Relaxed structures: Hg

In pure Hg, every Hg atom was replaced by Mg, Zn, Cd or Au. Each began in the structure of Hg, and the atoms and the lattice relaxed within its symmetry.

Hg (R-3m), relaxed in PBE (VASP) (doubtful):
{"group": "R-3m", "cell": {"a": 4.921, "c": 4.225}, "sites": [["Hg", "3a", 0, 0, 0]]}

Zn (R-3m), unstable to distortion according to a learned potential, relaxed in PBE (VASP):
{"group": "R-3m", "cell": {"a": 4.274, "c": 2.957}, "sites": [["Zn", "3a", 0, 0, 0]]}

Cd (R-3m), unstable to distortion according to a learned potential, relaxed in PBE (VASP) (doubtful):
{"group": "R-3m", "cell": {"a": 4.854, "c": 3.476}, "sites": [["Cd", "3a", 0, 0, 0]]}
